Relaxed structures: Pt3SSe5

Biaxial strain was applied to Pt3SSe5 in the (0001) plane. Positive strain is tensile. The atoms and the rest of the lattice relaxed, so that the only stress is the imposed one.

Pt3SSe5 (R3), -3% biaxial strain in the (0001) plane, relaxed in PBE+D3(BJ) (VASP):
{"group": "R3", "cell": {"a": 6.28, "c": 15.183}, "sites": [["Pt", "9b", 0.0054, 0.6675, 0.3344], ["S", "3a", 0, 0, 0.7479], ["Se", "3a", 0, 0, 0.0898], ["Se", "3a", 0, 0, 0.4241], ["Se", "9b", 0.0013, 0.3385, 0.5783]]}

Pt3SSe5 (R3), -1.5% biaxial strain in the (0001) plane, relaxed in PBE+D3(BJ) (VASP):
{"group": "R3", "cell": {"a": 6.377, "c": 14.776}, "sites": [["Pt", "9b", 0.0055, 0.6675, 0.3344], ["S", "3a", 0, 0, 0.7483], ["Se", "3a", 0, 0, 0.0899], ["Se", "3a", 0, 0, 0.4243], ["Se", "9b", 0.0012, 0.3384, 0.5781]]}

Pt3SSe5 (R3), +1.5% biaxial strain in the (0001) plane, relaxed in PBE+D3(BJ) (VASP):
{"group": "R3", "cell": {"a": 6.571, "c": 14.141}, "sites": [["Pt", "9b", 0.0054, 0.6674, 0.3344], ["S", "3a", 0, 0, 0.748], ["Se", "3a", 0, 0, 0.0895], ["Se", "3a", 0, 0, 0.4237], ["Se", "9b", 0.0008, 0.3382, 0.5786]]}

Pt3SSe5 (R3), +3% biaxial strain in the (0001) plane, relaxed in PBE+D3(BJ) (VASP):
{"group": "R3", "cell": {"a": 6.668, "c": 13.871}, "sites": [["Pt", "9b", 0.0053, 0.6673, 0.3344], ["S", "3a", 0, 0, 0.7475], ["Se", "3a", 0, 0, 0.089], ["Se", "3a", 0, 0, 0.4232], ["Se", "9b", 0.0007, 0.338, 0.579]]}

Pt3SSe5 (R3), +3% biaxial strain in the (0001) plane, other dimensions held, relaxed in PBE+D3(BJ) (VASP):
{"group": "R3", "cell": {"a": 6.668, "c": 14.438}, "sites": [["Pt", "9b", 0.0051, 0.6672, 0.3343], ["S", "3a", 0, 0, 0.7447], ["Se", "3a", 0, 0, 0.0867], ["Se", "3a", 0, 0, 0.4207], ["Se", "9b", 0.0004, 0.3378, 0.5816]]}
